Relaxed structures: Mg2SeTe

In Mg2SeTe, every Mg atom was replaced by Ca, Sr or Ba. Each began in the structure of Mg2SeTe, and the atoms and the lattice relaxed within its symmetry.

Mg2SeTe (P4/mmm), relaxed in vdW-DF2 (VASP):
{"group": "P4/mmm", "cell": {"a": 4.165, "c": 5.86}, "sites": [["Mg", "1a", 0, 0, 0], ["Mg", "1d", 0.5, 0.5, 0.5], ["Se", "1c", 0.5, 0.5, 0], ["Te", "1b", 0, 0, 0.5]]}

Mg2SeTe (P4/mmm), relaxed in LDA (SIESTA):
{"group": "P4/mmm", "cell": {"a": 4.02, "c": 5.668}, "sites": [["Mg", "1a", 0, 0, 0], ["Mg", "1d", 0.5, 0.5, 0.5], ["Se", "1c", 0.5, 0.5, 0], ["Te", "1b", 0, 0, 0.5]]}

Ca2SeTe (P4/mmm), relaxed in vdW-DF2 (VASP):
{"group": "P4/mmm", "cell": {"a": 4.456, "c": 6.3}, "sites": [["Ca", "1a", 0, 0, 0], ["Ca", "1d", 0.5, 0.5, 0.5], ["Se", "1c", 0.5, 0.5, 0], ["Te", "1b", 0, 0, 0.5]]}

Sr2SeTe (P4/mmm), relaxed in vdW-DF2 (VASP):
{"group": "P4/mmm", "cell": {"a": 4.697, "c": 6.643}, "sites": [["Se", "1c", 0.5, 0.5, 0], ["Sr", "1a", 0, 0, 0], ["Sr", "1d", 0.5, 0.5, 0.5], ["Te", "1b", 0, 0, 0.5]]}

Ba2SeTe (P4/mmm), relaxed in vdW-DF2 (VASP):
{"group": "P4/mmm", "cell": {"a": 4.96, "c": 7.016}, "sites": [["Ba", "1a", 0, 0, 0], ["Ba", "1d", 0.5, 0.5, 0.5], ["Se", "1c", 0.5, 0.5, 0], ["Te", "1b", 0, 0, 0.5]]}
